Relaxed structures: Al2PAs

Biaxial strain was applied to Al2PAs in the (0001) plane. Positive strain is tensile. Indices refer to the conventional cell of the ordered crystal (R3m). On the cubic axes of the simpler crystal in which P and As aren't told apart, (0001) is of the type {111}. The atoms and the rest of the lattice relaxed, so that the only stress is the imposed one.

Al2PAs (R3m), -2.4% biaxial strain in the (0001) plane, relaxed in PBE (VASP):
{"group": "R3m", "cell": {"a": 3.876, "c": 19.707}, "sites": [["Al", "3a", 0, 0, 0.3733], ["Al", "3a", 0, 0, 0.8786], ["As", "3a", 0, 0, 0.4987], ["P", "3a", 0, 0, 0.9994]]}

Al2PAs (R3m), -1.2% biaxial strain in the (0001) plane, relaxed in PBE (VASP):
{"group": "R3m", "cell": {"a": 3.924, "c": 19.583}, "sites": [["Al", "3a", 0, 0, 0.1219], ["Al", "3a", 0, 0, 0.6272], ["As", "3a", 0, 0, 0.5008], ["P", "3a", 0, 0, 0.0001]]}

Al2PAs (R3m), +1.2% biaxial strain in the (0001) plane, relaxed in PBE (VASP):
{"group": "R3m", "cell": {"a": 4.019, "c": 19.35}, "sites": [["Al", "3a", 0, 0, 0.372], ["Al", "3a", 0, 0, 0.8772], ["As", "3a", 0, 0, 0.5002], ["P", "3a", 0, 0, 0.0006]]}

Al2PAs (R3m), +2.4% biaxial strain in the (0001) plane, relaxed in PBE (VASP):
{"group": "R3m", "cell": {"a": 4.067, "c": 19.242}, "sites": [["Al", "3a", 0, 0, 0.3717], ["Al", "3a", 0, 0, 0.8768], ["As", "3a", 0, 0, 0.5006], ["P", "3a", 0, 0, 0.0009]]}

Al2PAs (R3m), +2.4% biaxial strain in the (0001) plane, other dimensions held, relaxed in PBE (VASP):
{"group": "R3m", "cell": {"a": 4.067, "c": 19.464}, "sites": [["Al", "3a", 0, 0, 0.372], ["Al", "3a", 0, 0, 0.8771], ["As", "3a", 0, 0, 0.5003], ["P", "3a", 0, 0, 0.0006]]}
